Computed properties of Au2MnSiS3Te (Cm)

This crystal was derived from Cu2CdSiS3Te (Cm) by replacing Cu by Au, then replacing Cd by Mn.

The geometry is from PBEsol (GPAW, 550 eV cutoff) under symmetry constraints. Single-point runs followed with r2SCAN (VASP).

Computing times, on virtual CPUs of a shared AMD EPYC server
Method | k-points | One run
PBEsol (GPAW) | 7×7×6 | 4 min on 8 CPUs
r2SCAN (VASP) | 7×7×6 | not given
HSE06 (VASP) | 4×4×4 | not given
One run is the wall time to compute the 8-atom cell from scratch, at fixed geometry with those k-points, plus any analysis of its bands, orbitals and charges, which differs between methods.

Spin-orbit coupling is left out of the properties listed below, though the crystal holds Te. The formation energy's elemental references include antiferromagnetic fcc Mn and the S8 molecule. The density of states is a broadened average over interpolated bands, and can be 20% or more from the value at the Fermi level itself. The spins were started parallel, and another order may lie lower.

The crystal is monoclinic (Cm). Its primitive cell in POSCAR format:
Au2MnSiS3Te
1.0
-3.9593 -2.4256 3.2068
3.9593 -2.4256 3.2068
0 6.7545 0.1093
Si S Au Mn Te
1 3 2 1 1
Direct
0.9623 0.9623 0.4849
0.806 0.806 0.656
0.1113 0.6694 0.2561
0.6694 0.1113 0.2561
0.8478 0.2288 0.0002
0.2288 0.8478 0.0002
0.4128 0.4128 0.4073
0.35 0.35 0.759

Property | PBEsol | r2SCAN
Band gap (eV) | 0.00 | 0.41
Formation energy (eV/atom) | −0.179 | n/a
Spin moment per atom (μB) | 0.62 | 0.63
Volume per atom (Å³) | 21.70 | n/a
Density of states at E_F (states/eV per atom) | 0.06 | n/a

It has no band gap in PBEsol, and the states at the Fermi level are mainly Mn d and Au d. The machine-learned potential PET-OMat-S has no result, as it relaxes the parent to another structure.